Relaxed structures: Li2NbBiO6

Biaxial strain was applied to Li2NbBiO6 in the (0001) plane. Positive strain is tensile. Indices refer to the conventional cell of the ordered crystal (R-3). The atoms and the rest of the lattice relaxed, so that the only stress is the imposed one.

Li2NbBiO6 (R-3), relaxed in PBE (VASP):
{"group": "R-3", "cell": {"a": 5.266, "c": 14.465}, "sites": [["Bi", "3a", 0, 0, 0], ["Li", "6c", 0, 0, 0.2159], ["Nb", "3b", 0, 0, 0.5], ["O", "18f", 0.0041, 0.6358, 0.2432]]}

Li2NbBiO6 (R-3), +0.75% biaxial strain in the (0001) plane, relaxed in PBE (VASP):
{"group": "R-3", "cell": {"a": 5.305, "c": 14.369}, "sites": [["Bi", "3a", 0, 0, 0], ["Li", "6c", 0, 0, 0.2189], ["Nb", "3b", 0, 0, 0.5], ["O", "18f", 0.005, 0.3699, 0.2435]]}

Li2NbBiO6 (R-3), +1.5% biaxial strain in the (0001) plane, relaxed in PBE (VASP):
{"group": "R-3", "cell": {"a": 5.345, "c": 14.27}, "sites": [["Bi", "3a", 0, 0, 0], ["Li", "6c", 0, 0, 0.2224], ["Nb", "3b", 0, 0, 0.5], ["O", "18f", 0.0061, 0.6345, 0.2438]]}

Li2NbBiO6 (R-3), +2.25% biaxial strain in the (0001) plane, relaxed in PBE (VASP):
{"group": "R-3", "cell": {"a": 5.384, "c": 14.165}, "sites": [["Bi", "3a", 0, 0, 0], ["Li", "6c", 0, 0, 0.2267], ["Nb", "3b", 0, 0, 0.5], ["O", "18f", 0.0073, 0.3733, 0.2442]]}

Li2NbBiO6 (R-3), +2.25% biaxial strain in the (0001) plane, other dimensions held, relaxed in PBE (VASP):
{"group": "R-3", "cell": {"a": 5.384, "c": 14.465}, "sites": [["Bi", "3a", 0, 0, 0], ["Li", "6c", 0, 0, 0.2198], ["Nb", "3b", 0, 0, 0.5], ["O", "18f", 0.0055, 0.375, 0.2431]]}
